Relaxed structures: La3B2C2N2

In La3B2C2N2, every N atom was replaced by O or As. Each began in the structure of La3B2C2N2, and the atoms and the lattice relaxed within its symmetry.

La3B2C2N2 (C2/m), relaxed in AM05 (SIESTA):
{"group": "C2/m", "cell": {"a": 12.996, "b": 3.752, "c": 6.538, "beta": 119.62}, "sites": [["B", "4i", 0.008, 0.5, 0.7051], ["C", "4i", 0.1185, 0.5, 0.3683], ["La", "2a", 0, 0, 0], ["La", "4i", 0.1982, 0, 0.698], ["N", "4i", 0.1268, 0.5, 0.8853]]}

La3B2C2O2 (C2/m), relaxed in PBEsol (VASP):
{"group": "C2/m", "cell": {"a": 12.667, "b": 3.648, "c": 6.427, "beta": 119.28}, "sites": [["B", "4i", 0.003, 0.5, 0.6416], ["C", "4i", 0.1193, 0.5, 0.8813], ["La", "2a", 0, 0, 0], ["La", "4i", 0.1987, 0, 0.7078], ["O", "4i", 0.1167, 0.5, 0.3675]]}

La3B2C2O2 (C2/m), relaxed in TM (VASP):
{"group": "C2/m", "cell": {"a": 12.747, "b": 3.666, "c": 6.456, "beta": 119.39}, "sites": [["B", "4i", 0.0037, 0.5, 0.6411], ["C", "4i", 0.1191, 0.5, 0.8805], ["La", "2a", 0, 0, 0], ["La", "4i", 0.1982, 0, 0.7077], ["O", "4i", 0.1162, 0.5, 0.3669]]}

La3B2C2O2 (C2/m), relaxed in AM05 (SIESTA):
{"group": "C2/m", "cell": {"a": 12.714, "b": 3.656, "c": 6.456, "beta": 119.29}, "sites": [["B", "4i", 0.0027, 0.5, 0.6419], ["C", "4i", 0.12, 0.5, 0.8837], ["La", "2a", 0, 0, 0], ["La", "4i", 0.1973, 0, 0.7075], ["O", "4i", 0.1168, 0.5, 0.3672]]}

La3B2C2As2 (C2/m), relaxed in PBEsol (VASP):
{"group": "C2/m", "cell": {"a": 13.702, "b": 3.968, "c": 7.373, "beta": 115.56}, "sites": [["As", "4i", 0.1213, 0.5, 0.3839], ["B", "4i", 0.033, 0.5, 0.7594], ["C", "4i", 0.1378, 0.5, 0.921], ["La", "2a", 0, 0, 0], ["La", "4i", 0.1951, 0, 0.7474]]}

La3B2C2As2 (C2/m), relaxed in AM05 (SIESTA):
{"group": "C2/m", "cell": {"a": 13.697, "b": 3.97, "c": 7.421, "beta": 115.07}, "sites": [["As", "4i", 0.1214, 0.5, 0.3859], ["B", "4i", 0.0328, 0.5, 0.7596], ["C", "4i", 0.1378, 0.5, 0.9251], ["La", "2a", 0, 0, 0], ["La", "4i", 0.195, 0, 0.7486]]}
